Relaxed structures: Nb2IrPt5

A uniaxial stress strained Nb2IrPt5 along [100]. Positive strain is tensile. Indices refer to the conventional cell of the ordered crystal (I4/mmm). On the cubic axes of the simpler crystal in which Pt and Ir aren't told apart, [100] is of the type <110>. The atoms and the rest of the lattice relaxed, so that the only stress is the imposed one.

Nb2IrPt5 (I4/mmm), relaxed in BEEF-vdW (VASP):
{"group": "I4/mmm", "cell": {"a": 5.622, "c": 8.097}, "sites": [["Ir", "2b", 0, 0, 0.5], ["Nb", "4c", 0, 0.5, 0], ["Pt", "2a", 0, 0, 0], ["Pt", "8f", 0.25, 0.25, 0.25]]}

Nb2IrPt5 (I4/mmm), relaxed in r2SCAN+SOC (our DFT code):
{"group": "I4/mmm", "cell": {"a": 5.567, "c": 8.009}, "sites": [["Ir", "2b", 0, 0, 0.5], ["Nb", "4c", 0, 0.5, 0], ["Pt", "2a", 0, 0, 0], ["Pt", "8f", 0.25, 0.25, 0.25]]}

Nb2IrPt5 (I4/mmm), relaxed in HSE12s (our DFT code):
{"group": "I4/mmm", "cell": {"a": 5.53, "c": 7.985}, "sites": [["Ir", "2b", 0, 0, 0.5], ["Nb", "4c", 0, 0.5, 0], ["Pt", "2a", 0, 0, 0], ["Pt", "8f", 0.25, 0.25, 0.25]]}

Nb2IrPt5 (I4/mmm), -1% uniaxial strain along [100], relaxed in r2SCAN (our DFT code):
{"group": "Immm", "cell": {"a": 5.512, "b": 5.577, "c": 8.054}, "sites": [["Ir", "2b", 0, 0.5, 0.5], ["Nb", "2a", 0, 0, 0], ["Nb", "2c", 0, 0, 0.5], ["Pt", "2d", 0, 0.5, 0], ["Pt", "8k", 0.25, 0.25, 0.25]]}

Nb2IrPt5 (I4/mmm), -1% uniaxial strain along [100], relaxed in PBEsol (our DFT code):
{"group": "Immm", "cell": {"a": 5.486, "b": 5.55, "c": 7.999}, "sites": [["Ir", "2b", 0, 0.5, 0.5], ["Nb", "2a", 0, 0, 0], ["Nb", "2c", 0, 0, 0.5], ["Pt", "2d", 0, 0.5, 0], ["Pt", "8k", 0.25, 0.25, 0.25]]}

Nb2IrPt5 (I4/mmm), -1% uniaxial strain along [100], relaxed in BEEF-vdW (VASP):
{"group": "Immm", "cell": {"a": 5.565, "b": 5.63, "c": 8.134}, "sites": [["Ir", "2b", 0, 0.5, 0.5], ["Nb", "2a", 0, 0, 0], ["Nb", "2c", 0, 0, 0.5], ["Pt", "2d", 0, 0.5, 0], ["Pt", "8k", 0.25, 0.25, 0.25]]}

Nb2IrPt5 (I4/mmm), -1% uniaxial strain along [100], relaxed in r2SCAN+SOC (our DFT code):
{"group": "Immm", "cell": {"a": 5.511, "b": 5.576, "c": 8.047}, "sites": [["Ir", "2b", 0, 0.5, 0.5], ["Nb", "2a", 0, 0, 0], ["Nb", "2c", 0, 0, 0.5], ["Pt", "2d", 0, 0.5, 0], ["Pt", "8k", 0.25, 0.25, 0.25]]}

Nb2IrPt5 (I4/mmm), -1% uniaxial strain along [100], relaxed in HSE06 (our DFT code):
{"group": "Immm", "cell": {"a": 5.487, "b": 5.549, "c": 8.038}, "sites": [["Ir", "2b", 0, 0.5, 0.5], ["Nb", "2a", 0, 0, 0], ["Nb", "2c", 0, 0, 0.5], ["Pt", "2d", 0, 0.5, 0], ["Pt", "8k", 0.25, 0.25, 0.25]]}

Nb2IrPt5 (I4/mmm), -2% uniaxial strain along [100], relaxed in r2SCAN (our DFT code):
{"group": "Immm", "cell": {"a": 5.456, "b": 5.586, "c": 8.09}, "sites": [["Ir", "2b", 0, 0.5, 0.5], ["Nb", "2a", 0, 0, 0], ["Nb", "2c", 0, 0, 0.5], ["Pt", "2d", 0, 0.5, 0], ["Pt", "8k", 0.25, 0.25, 0.25]]}

Nb2IrPt5 (I4/mmm), -2% uniaxial strain along [100], relaxed in PBEsol (our DFT code):
{"group": "Immm", "cell": {"a": 5.43, "b": 5.56, "c": 8.035}, "sites": [["Ir", "2b", 0, 0.5, 0.5], ["Nb", "2a", 0, 0, 0], ["Nb", "2c", 0, 0, 0.5], ["Pt", "2d", 0, 0.5, 0], ["Pt", "8k", 0.25, 0.25, 0.25]]}

Nb2IrPt5 (I4/mmm), -2% uniaxial strain along [100], relaxed in BEEF-vdW (VASP):
{"group": "Immm", "cell": {"a": 5.509, "b": 5.639, "c": 8.169}, "sites": [["Ir", "2b", 0, 0.5, 0.5], ["Nb", "2a", 0, 0, 0], ["Nb", "2c", 0, 0, 0.5], ["Pt", "2d", 0, 0.5, 0], ["Pt", "8k", 0.25, 0.25, 0.25]]}

Nb2IrPt5 (I4/mmm), -2% uniaxial strain along [100], relaxed in r2SCAN+SOC (our DFT code):
{"group": "Immm", "cell": {"a": 5.455, "b": 5.586, "c": 8.083}, "sites": [["Ir", "2b", 0, 0.5, 0.5], ["Nb", "2a", 0, 0, 0], ["Nb", "2c", 0, 0, 0.5], ["Pt", "2d", 0, 0.5, 0], ["Pt", "8k", 0.25, 0.25, 0.25]]}

Nb2IrPt5 (I4/mmm), -2% uniaxial strain along [100], relaxed in HSE06 (our DFT code):
{"group": "Immm", "cell": {"a": 5.431, "b": 5.559, "c": 8.073}, "sites": [["Ir", "2b", 0, 0.5, 0.5], ["Nb", "2a", 0, 0, 0], ["Nb", "2c", 0, 0, 0.5], ["Pt", "2d", 0, 0.5, 0], ["Pt", "8k", 0.25, 0.25, 0.25]]}

Nb2IrPt5 (I4/mmm), -3% uniaxial strain along [100], relaxed in r2SCAN (our DFT code):
{"group": "Immm", "cell": {"a": 5.4, "b": 5.596, "c": 8.126}, "sites": [["Ir", "2b", 0, 0.5, 0.5], ["Nb", "2a", 0, 0, 0], ["Nb", "2c", 0, 0, 0.5], ["Pt", "2d", 0, 0.5, 0], ["Pt", "8k", 0.25, 0.25, 0.25]]}

Nb2IrPt5 (I4/mmm), -3% uniaxial strain along [100], relaxed in PBEsol (our DFT code):
{"group": "Immm", "cell": {"a": 5.375, "b": 5.568, "c": 8.071}, "sites": [["Ir", "2b", 0, 0.5, 0.5], ["Nb", "2a", 0, 0, 0], ["Nb", "2c", 0, 0, 0.5], ["Pt", "2d", 0, 0.5, 0], ["Pt", "8k", 0.25, 0.25, 0.25]]}

Nb2IrPt5 (I4/mmm), -3% uniaxial strain along [100], relaxed in BEEF-vdW (VASP):
{"group": "Immm", "cell": {"a": 5.453, "b": 5.649, "c": 8.203}, "sites": [["Ir", "2b", 0, 0.5, 0.5], ["Nb", "2a", 0, 0, 0], ["Nb", "2c", 0, 0, 0.5], ["Pt", "2d", 0, 0.5, 0], ["Pt", "8k", 0.25, 0.25, 0.25]]}

Nb2IrPt5 (I4/mmm), -3% uniaxial strain along [100], relaxed in r2SCAN+SOC (our DFT code):
{"group": "Immm", "cell": {"a": 5.4, "b": 5.596, "c": 8.119}, "sites": [["Ir", "2b", 0, 0.5, 0.5], ["Nb", "2a", 0, 0, 0], ["Nb", "2c", 0, 0, 0.5], ["Pt", "2d", 0, 0.5, 0], ["Pt", "8k", 0.25, 0.25, 0.25]]}

Nb2IrPt5 (I4/mmm), -3% uniaxial strain along [100], relaxed in HSE06 (our DFT code):
{"group": "Immm", "cell": {"a": 5.376, "b": 5.57, "c": 8.104}, "sites": [["Ir", "2b", 0, 0.5, 0.5], ["Nb", "2a", 0, 0, 0], ["Nb", "2c", 0, 0, 0.5], ["Pt", "2d", 0, 0.5, 0], ["Pt", "8k", 0.25, 0.25, 0.25]]}

Nb2IrPt5 (I4/mmm), -3% uniaxial strain along [100], relaxed in HSE12s (our DFT code):
{"group": "Immm", "cell": {"a": 5.364, "b": 5.555, "c": 8.096}, "sites": [["Ir", "2b", 0, 0.5, 0.5], ["Nb", "2a", 0, 0, 0], ["Nb", "2c", 0, 0, 0.5], ["Pt", "2d", 0, 0.5, 0], ["Pt", "8k", 0.25, 0.25, 0.25]]}

Nb2IrPt5 (I4/mmm), -3% uniaxial strain along [100], other dimensions held, relaxed in r2SCAN (our DFT code):
{"group": "Immm", "cell": {"a": 5.4, "b": 5.567, "c": 8.017}, "sites": [["Ir", "2b", 0, 0.5, 0.5], ["Nb", "2a", 0, 0, 0], ["Nb", "2c", 0, 0, 0.5], ["Pt", "2d", 0, 0.5, 0], ["Pt", "8k", 0.25, 0.25, 0.25]]}

Nb2IrPt5 (I4/mmm), -3% uniaxial strain along [100], other dimensions held, relaxed in PBEsol (our DFT code):
{"group": "Immm", "cell": {"a": 5.375, "b": 5.541, "c": 7.963}, "sites": [["Ir", "2b", 0, 0.5, 0.5], ["Nb", "2a", 0, 0, 0], ["Nb", "2c", 0, 0, 0.5], ["Pt", "2d", 0, 0.5, 0], ["Pt", "8k", 0.25, 0.25, 0.25]]}

Nb2IrPt5 (I4/mmm), -3% uniaxial strain along [100], other dimensions held, relaxed in BEEF-vdW (VASP):
{"group": "Immm", "cell": {"a": 5.453, "b": 5.622, "c": 8.097}, "sites": [["Ir", "2b", 0, 0.5, 0.5], ["Nb", "2a", 0, 0, 0], ["Nb", "2c", 0, 0, 0.5], ["Pt", "2d", 0, 0.5, 0], ["Pt", "8k", 0.25, 0.25, 0.25]]}

Nb2IrPt5 (I4/mmm), -3% uniaxial strain along [100], other dimensions held, relaxed in r2SCAN+SOC (our DFT code):
{"group": "Immm", "cell": {"a": 5.4, "b": 5.567, "c": 8.009}, "sites": [["Ir", "2b", 0, 0.5, 0.5], ["Nb", "2a", 0, 0, 0], ["Nb", "2c", 0, 0, 0.5], ["Pt", "2d", 0, 0.5, 0], ["Pt", "8k", 0.25, 0.25, 0.25]]}

Nb2IrPt5 (I4/mmm), -3% uniaxial strain along [100], other dimensions held, relaxed in HSE06 (our DFT code):
{"group": "Immm", "cell": {"a": 5.376, "b": 5.542, "c": 7.997}, "sites": [["Ir", "2b", 0, 0.5, 0.5], ["Nb", "2a", 0, 0, 0], ["Nb", "2c", 0, 0, 0.5], ["Pt", "2d", 0, 0.5, 0], ["Pt", "8k", 0.25, 0.25, 0.25]]}
